Relaxed structures: In4AsSb3

In In4AsSb3, a fraction x of the In atoms was replaced by Al. Every composition used one cell of 8 atoms with 4 of these sites, and the atoms and the lattice relaxed.

In4AsSb3 (I-42m), relaxed in CAM-B3LYP+SOC (our DFT code):
{"group": "I-42m", "cell": {"a": 6.42, "c": 12.841}, "sites": [["As", "2b", 0, 0, 0.5], ["In", "8i", 0.2392, 0.2392, 0.379], ["Sb", "2a", 0, 0, 0], ["Sb", "4d", 0, 0.5, 0.25]]}

In4AsSb3 (I-42m), relaxed in LDA (CP2K):
{"group": "I-42m", "cell": {"a": 6.361, "c": 12.704}, "sites": [["As", "2b", 0, 0, 0.5], ["In", "8i", 0.2389, 0.2389, 0.3791], ["Sb", "2a", 0, 0, 0], ["Sb", "4d", 0, 0.5, 0.25]]}

Al2In2AsSb3 (C2), relaxed in CAM-B3LYP+SOC (our DFT code):
{"group": "C2", "cell": {"a": 13.854, "b": 6.23, "c": 6.227, "beta": 116.36}, "sites": [["Al", "4c", 0.1196, 0.2614, 0.3828], ["As", "2b", 0, 0.4796, 0.5], ["In", "4c", 0.1219, 0.7381, 0.862], ["Sb", "2a", 0, 0.0205, 0], ["Sb", "4c", 0.25, 0.0005, 0.728]]}

Al2In2AsSb3 (C2), relaxed in LDA (CP2K):
{"group": "C2", "cell": {"a": 13.721, "b": 6.168, "c": 6.166, "beta": 116.39}, "sites": [["Al", "4c", 0.1196, 0.2617, 0.3828], ["As", "2b", 0, 0.479, 0.5], ["In", "4c", 0.1219, 0.7376, 0.8615], ["Sb", "2a", 0, 0.0213, 0], ["Sb", "4c", 0.2499, 0.0006, 0.7268]]}

Al3InAsSb3 (Cm), relaxed in HSE06 (our DFT code):
{"group": "Cm", "cell": {"a": 8.695, "b": 8.676, "c": 7.496, "beta": 125.19}, "sites": [["Al", "2a", 0.118, 0.5, 0.7612], ["Al", "4b", 0.1213, 0.263, 0.2409], ["As", "2a", 0.0153, 0.5, 0.0091], ["In", "2a", 0.1404, 0, 0.7571], ["Sb", "2a", 0.4937, 0.5, 0.0087], ["Sb", "4b", 0.4951, 0.2386, 0.491]]}

Al4AsSb3 (I-42m), relaxed in CAM-B3LYP+SOC (our DFT code):
{"group": "I-42m", "cell": {"a": 6.04, "c": 12.071}, "sites": [["Al", "8i", 0.2374, 0.2374, 0.3795], ["As", "2b", 0, 0, 0.5], ["Sb", "2a", 0, 0, 0], ["Sb", "4d", 0, 0.5, 0.25]]}

Al4AsSb3 (I-42m), relaxed in LDA (CP2K):
{"group": "I-42m", "cell": {"a": 5.984, "c": 11.952}, "sites": [["Al", "8i", 0.2372, 0.2372, 0.3796], ["As", "2b", 0, 0, 0.5], ["Sb", "2a", 0, 0, 0], ["Sb", "4d", 0, 0.5, 0.25]]}
